Computed properties of In4AlAs5 (Imm2)

The starting structure is that of InAs (F-43m), with 1/5 of the In replaced by Al in one ordered arrangement.

Method
Our DFT code relaxed the cell in r2SCAN, with our DFT code's soft PAW datasets, plane waves to 500 eV, Gaussian smearing of 0.02 eV. That geometry also served for the hybrid HSE06 (our DFT code).

Computing times, on virtual CPUs of a shared AMD EPYC server
Method | k-points | One run
r2SCAN (our DFT code) | 6×6×6 | 1.9 min on 1 CPU
mBEEF (VASP) | 6×6×6 | not given
mBJ (VASP) | 6×6×6 | not given
B3LYP (VASP) | 3×3×3 | not given
HSE06 (our DFT code) | 3×3×3 | 67 s on 2 CPUs
One run is the wall time to compute the 10-atom cell from scratch, at fixed geometry with those k-points, plus any analysis of its bands, orbitals and charges, which differs between methods.

For the thermal conductivity, force constants were fitted to randomly displaced supercells, with k-meshes of their own, for the phonons' Boltzmann equation with three-phonon, four-phonon and isotope scattering. The crystal is perfect, ordered and at its 0 K volume, and conduction and scattering by electrons are left out. With r2SCAN or PBEsol, half of about 90 measured crystals came within a fifth and nine in ten within a factor of 2, not counting the softest and most anharmonic, for which no value is given. Where a gap was too narrow for Born charges, long-range dipole forces are left out, which in tests changed a value by up to about 10%. A random alloy can conduct several times less than an ordered one, and tens of times less if its masses differ widely. A learned potential lacks long-range dipole forces, and is typically 10 to 25% from DFT.

Structure
The crystal is orthorhombic (Imm2). Its primitive cell in fractional coordinates:
a, b, c = 4.255, 6.014, 11.264 Å; α, β, γ = 74.52°, 100.89°, 90°
Al 0.5 0.2523 0
As 0.1997 0.7928 0.3995
As 0.8003 0.1923 0.6005
As 0.4062 0.5853 0.8125
As 0 0.0305 0
As 0.5938 0.3978 0.1875
In 0.6974 0.0513 0.3948
In 0.3026 0.446 0.6052
In 0.9036 0.8473 0.8072
In 0.0964 0.6545 0.1928

Properties
Method | Band gap (eV) | Formation energy (eV/atom) | Volume per atom (Å³) | Mean lattice thermal conductivity at 300 K (W/(m K))
r2SCAN | 0.48 | −0.433 | 27.24 | 14.4
HSE06 | 0.79 | n/a | n/a | n/a

In r2SCAN the valence edge is mainly As p; the conduction edge is mainly In s and As s. Local-orbital PBEsol in the program GPAW disagrees on the band gap, giving 0.00 eV. LDA in the program GPAW disagrees on the band gap, giving 0.00 eV. The tight-binding model GFN1-xTB has no result, as it failed a test of convergence.

Stability
At 0 K, r2SCAN finds no imaginary vibration at the zone centre.